Relaxed structures: Mg4SnSiO8

Biaxial strain was applied to Mg4SnSiO8 in the (001) plane. Positive strain is tensile. The atoms and the rest of the lattice relaxed, so that the only stress is the imposed one.

Mg4SnSiO8 (F-43m), -0.8% biaxial strain in the (001) plane, relaxed in PBEsol (VASP):
{"group": "I-4m2", "cell": {"a": 5.861, "c": 8.42}, "sites": [["Mg", "8i", 0, 0.2508, 0.3734], ["O", "8i", 0, 0.2655, 0.6321], ["O", "8i", 0, 0.2677, 0.1352], ["Si", "2d", 0, 0.5, 0.75], ["Sn", "2a", 0, 0, 0]]}

Mg4SnSiO8 (F-43m), -1.6% biaxial strain in the (001) plane, relaxed in PBEsol (VASP):
{"group": "I-4m2", "cell": {"a": 5.814, "c": 8.488}, "sites": [["Mg", "8i", 0, 0.2499, 0.3727], ["O", "8i", 0, 0.2657, 0.6316], ["O", "8i", 0, 0.2669, 0.1361], ["Si", "2d", 0, 0.5, 0.75], ["Sn", "2a", 0, 0, 0]]}

Mg4SnSiO8 (F-43m), -2.4% biaxial strain in the (001) plane, relaxed in PBEsol (VASP):
{"group": "I-4m2", "cell": {"a": 5.766, "c": 8.556}, "sites": [["Mg", "8i", 0, 0.249, 0.372], ["O", "8i", 0, 0.2659, 0.6311], ["O", "8i", 0, 0.2661, 0.137], ["Si", "2d", 0, 0.5, 0.75], ["Sn", "2a", 0, 0, 0]]}

Mg4SnSiO8 (F-43m), -2.4% biaxial strain in the (001) plane, other dimensions held, relaxed in PBEsol (VASP):
{"group": "I-4m2", "cell": {"a": 5.766, "c": 8.355}, "sites": [["Mg", "8i", 0, 0.2498, 0.3738], ["O", "8i", 0, 0.2647, 0.6307], ["O", "8i", 0, 0.2677, 0.1365], ["Si", "2d", 0, 0.5, 0.75], ["Sn", "2a", 0, 0, 0]]}
